Relaxed structures: HfZrAsP

One point defect at a time was put into HfZrAsP: P-on-As antisite; Zr vacancy; Hf vacancy. The perfect cell has 32 atoms. Its lattice was held, and the atoms relaxed.

HfZrAsP (P-3m1), relaxed in PBEsol:
{"group": "P-3m1", "cell": {"a": 3.693, "c": 12.574}, "sites": [["As", "2d", "1/3", "2/3", 0.7528], ["Hf", "2d", "1/3", "2/3", 0.111], ["P", "1a", 0, 0, 0], ["P", "1b", 0, 0, 0.5], ["Zr", "2d", "1/3", "2/3", 0.3877]]}

A neutral P-on-As antisite in HfZrAsP (P-3m1), 32-atom cell, relaxed in r2SCAN:
{"group": "P3m1", "cell": {"a": 7.472, "c": 12.634}, "sites": [["As", "1c", "2/3", "1/3", 0.2465], ["As", "3d", 0.1669, 0.3337, 0.2466], ["As", "3d", 0.5004, 0.0008, 0.7535], ["Hf", "1a", 0, 0, 0.111], ["Hf", "1c", "2/3", "1/3", 0.8888], ["Hf", "3d", 0.0009, 0.5005, 0.1106], ["Hf", "3d", 0.1633, 0.3266, 0.8869], ["P", "1a", 0, 0, 0.7539], ["P", "1b", "1/3", "2/3", 0.5027], ["P", "1b", "1/3", "2/3", 0.9968], ["P", "3d", 0.3333, 0.1666, 0.5001], ["P", "3d", 0.3335, 0.1668, 0], ["Zr", "1a", 0, 0, 0.3875], ["Zr", "1c", "2/3", "1/3", 0.6128], ["Zr", "3d", 0.0005, 0.5003, 0.3879], ["Zr", "3d", 0.1641, 0.3281, 0.6145]]}

A neutral P-on-As antisite in HfZrAsP (P-3m1), 32-atom cell, relaxed in PBEsol:
{"group": "P3m1", "cell": {"a": 7.386, "c": 12.574}, "sites": [["As", "1c", "2/3", "1/3", 0.247], ["As", "3d", 0.1669, 0.3337, 0.2472], ["As", "3d", 0.5004, 0.0007, 0.7529], ["Hf", "1a", 0, 0, 0.1109], ["Hf", "1c", "2/3", "1/3", 0.8889], ["Hf", "3d", 0.0013, 0.5007, 0.1104], ["Hf", "3d", 0.1633, 0.3265, 0.887], ["P", "1a", 0, 0, 0.7532], ["P", "1b", "1/3", "2/3", 0.503], ["P", "1b", "1/3", "2/3", 0.9964], ["P", "3d", 0.3333, 0.1667, 0.5001], ["P", "3d", 0.3335, 0.1668, 0.0001], ["Zr", "1a", 0, 0, 0.3878], ["Zr", "1c", "2/3", "1/3", 0.6124], ["Zr", "3d", 0.0008, 0.5004, 0.3883], ["Zr", "3d", 0.164, 0.328, 0.6143]]}

A neutral Zr vacancy in HfZrAsP (P-3m1), 32-atom cell, relaxed in r2SCAN:
{"group": "P3m1", "cell": {"a": 7.472, "c": 12.634}, "sites": [["As", "1a", 0, 0, 0.7533], ["As", "1c", "2/3", "1/3", 0.2466], ["As", "3d", 0.165, 0.3301, 0.2474], ["As", "3d", 0.5003, 0.0005, 0.7531], ["Hf", "1a", 0, 0, 0.1172], ["Hf", "1c", "2/3", "1/3", 0.8878], ["Hf", "3d", 0.0072, 0.5036, 0.114], ["Hf", "3d", 0.166, 0.332, 0.8881], ["P", "1b", "1/3", "2/3", 0.4998], ["P", "1b", "1/3", "2/3", 0.9978], ["P", "3d", 0.3266, 0.1633, 0.4954], ["P", "3d", 0.3338, 0.1669, 0.0019], ["Zr", "1c", "2/3", "1/3", 0.6141], ["Zr", "3d", 0.0001, 0.5001, 0.3859], ["Zr", "3d", 0.1656, 0.3311, 0.6126]]}

A neutral Zr vacancy in HfZrAsP (P-3m1), 32-atom cell, relaxed in PBEsol:
{"group": "P3m1", "cell": {"a": 7.386, "c": 12.574}, "sites": [["As", "1a", 0, 0, 0.7528], ["As", "1c", "2/3", "1/3", 0.2473], ["As", "3d", 0.1634, 0.3267, 0.2493], ["As", "3d", 0.5007, 0.0014, 0.7523], ["Hf", "1a", 0, 0, 0.1154], ["Hf", "1c", "2/3", "1/3", 0.8882], ["Hf", "3d", 0.0068, 0.5034, 0.1144], ["Hf", "3d", 0.166, 0.332, 0.8885], ["P", "1b", "1/3", "2/3", 0.4998], ["P", "1b", "1/3", "2/3", 0.9985], ["P", "3d", 0.3215, 0.1607, 0.4935], ["P", "3d", 0.3345, 0.1673, 0.0023], ["Zr", "1c", "2/3", "1/3", 0.6117], ["Zr", "3d", 0.1658, 0.3315, 0.6127], ["Zr", "3d", 0.5001, 0.0001, 0.3864]]}

A neutral Hf vacancy in HfZrAsP (P-3m1), 32-atom cell, relaxed in r2SCAN:
{"group": "P3m1", "cell": {"a": 7.472, "c": 12.634}, "sites": [["As", "1a", 0, 0, 0.7537], ["As", "1c", "2/3", "1/3", 0.2463], ["As", "3d", 0, 0.5, 0.7538], ["As", "3d", 0.1654, 0.3309, 0.2463], ["Hf", "1c", "2/3", "1/3", 0.8868], ["Hf", "3d", 0.0018, 0.5009, 0.113], ["Hf", "3d", 0.1655, 0.3311, 0.8892], ["P", "1b", "1/3", "2/3", 0.5015], ["P", "1b", "1/3", "2/3", 0.9999], ["P", "3d", 0.3292, 0.1646, 0.0041], ["P", "3d", 0.3334, 0.1667, 0.4981], ["Zr", "1a", 0, 0, 0.3814], ["Zr", "1c", "2/3", "1/3", 0.6133], ["Zr", "3d", 0.006, 0.503, 0.3845], ["Zr", "3d", 0.166, 0.3321, 0.6132]]}

A neutral Hf vacancy in HfZrAsP (P-3m1), 32-atom cell, relaxed in PBEsol:
{"group": "P3m1", "cell": {"a": 7.386, "c": 12.574}, "sites": [["As", "1a", 0, 0, 0.7527], ["As", "1c", "2/3", "1/3", 0.2467], ["As", "3d", 0.1638, 0.3276, 0.2454], ["As", "3d", 0.5006, 0.0011, 0.7535], ["Hf", "1c", "2/3", "1/3", 0.8893], ["Hf", "3d", 0.0013, 0.5007, 0.1124], ["Hf", "3d", 0.1656, 0.3311, 0.889], ["P", "1b", "1/3", "2/3", 0.5007], ["P", "1b", "1/3", "2/3", 0.9997], ["P", "3d", 0.3237, 0.1618, 0.0061], ["P", "3d", 0.334, 0.167, 0.4978], ["Zr", "1a", 0, 0, 0.3832], ["Zr", "1c", "2/3", "1/3", 0.613], ["Zr", "3d", 0.0054, 0.5027, 0.3843], ["Zr", "3d", 0.1662, 0.3324, 0.6128]]}
